Relaxed structures: Lu2AlGaB8

One point defect at a time was put into Lu2AlGaB8: B vacancy (site 1 of 5); Ga-on-Lu antisite. The perfect cell has 24 atoms. Its lattice was held, and the atoms relaxed.

A neutral B vacancy (site 1 of 5) in Lu2AlGaB8 (Amm2), 24-atom cell, relaxed in r2SCAN:
23
Lattice="3.6286 -4.6223 3.5568 3.6286 4.6223 3.5568 -3.6286 4.6223 3.5568" pbc="T T T"
B 0.904 0.079 1.778
Lu 3.598 -2.77 3.556
Al 2.334 0.027 3.557
Lu -0.031 1.852 3.557
Ga 1.388 4.463 3.724
B 1.984 -1.459 5.335
B 5.241 -1.47 5.335
B 3.6 -0.845 5.335
B 0.827 -0.008 5.335
B 3.581 0.884 5.335
B 1.945 1.382 5.335
B 5.204 1.472 5.335
B -1.641 3.147 5.335
B -0.069 3.744 5.335
B 2.865 4.798 5.335
B 0.028 5.472 5.335
B -1.582 6.118 5.335
B 1.631 6.129 5.335
Ga 1.388 4.463 6.946
Al 2.334 0.027 7.113
Lu 3.658 2.79 7.108
Lu 0.03 7.412 7.119
B 2.714 4.629 8.892

A neutral B vacancy (site 1 of 5) in Lu2AlGaB8 (Amm2), 24-atom cell, relaxed in PBEsol:
23
Lattice="3.6191 -4.6048 3.5203 3.6191 4.6048 3.5203 -3.6191 4.6048 3.5203" pbc="T T T"
B 0.904 0.067 1.76
Lu 3.582 -2.763 3.524
Al 2.323 0.03 3.522
Lu -0.037 1.842 3.517
Ga 1.388 4.442 3.673
B 5.229 -1.468 5.28
B 1.974 -1.448 5.28
B 3.59 -0.843 5.28
B 0.826 -0.001 5.28
B 3.567 0.889 5.28
B 1.934 1.404 5.28
B 5.196 1.464 5.28
B -1.637 3.135 5.28
B -0.056 3.719 5.28
B 2.856 4.774 5.28
B 0.028 5.452 5.28
B -1.583 6.09 5.28
B 1.629 6.106 5.28
Ga 1.388 4.442 6.887
Al 2.322 0.03 7.038
Lu 3.653 2.778 7.039
Lu 0.034 7.383 7.042
B 2.71 4.611 8.801

A neutral Ga-on-Lu antisite in Lu2AlGaB8 (Amm2), 24-atom cell, relaxed in r2SCAN:
24
Lattice="3.6286 -4.6223 3.5568 3.6286 4.6223 3.5568 -3.6286 4.6223 3.5568" pbc="T T T"
B 0.858 0.011 1.756
Lu 3.605 -2.768 3.557
Al 2.305 -0.024 3.557
Lu -0.024 1.866 3.557
Lu 3.625 2.767 3.557
Ga 1.352 4.612 3.557
B 3.603 0.883 5.317
B 1.981 1.474 5.303
B 5.23 1.486 5.304
B 1.585 3.136 5.297
B -1.624 3.157 5.288
B -0.028 3.784 5.302
B 2.749 4.626 5.32
B 2.004 -1.466 5.382
B 5.214 -1.486 5.374
B 3.6 -0.838 5.368
B 0.858 0.011 5.358
B -0.026 5.506 5.353
B -1.647 6.097 5.368
B 1.602 6.109 5.367
Al 2.322 0.07 7.114
Ga 3.856 2.707 7.114
Ga 1.422 4.497 7.114
B 2.749 4.626 8.907

A neutral Ga-on-Lu antisite in Lu2AlGaB8 (Amm2), 24-atom cell, relaxed in PBEsol:
24
Lattice="3.6191 -4.6048 3.5203 3.6191 4.6048 3.5203 -3.6191 4.6048 3.5203" pbc="T T T"
B 0.864 0.006 1.739
Lu 3.608 -2.762 3.52
Al 2.283 -0.041 3.52
Lu -0.012 1.859 3.52
Lu 3.617 2.755 3.52
B -1.615 3.142 5.235
B 1.596 3.124 5.245
B 2.004 -1.463 5.326
B 5.215 -1.481 5.316
B 3.6 -0.843 5.31
B 0.864 0.006 5.301
B 3.603 0.88 5.262
B 1.98 1.464 5.25
B 5.231 1.478 5.251
B -0.019 3.762 5.251
B 2.753 4.604 5.27
B -0.017 5.485 5.299
B -1.639 6.069 5.311
B 1.612 6.083 5.31
Ga 4.971 0.014 7.041
Al 2.315 0.053 7.041
Ga 3.711 2.731 7.041
Ga 1.39 4.52 7.041
B 2.753 4.604 8.812
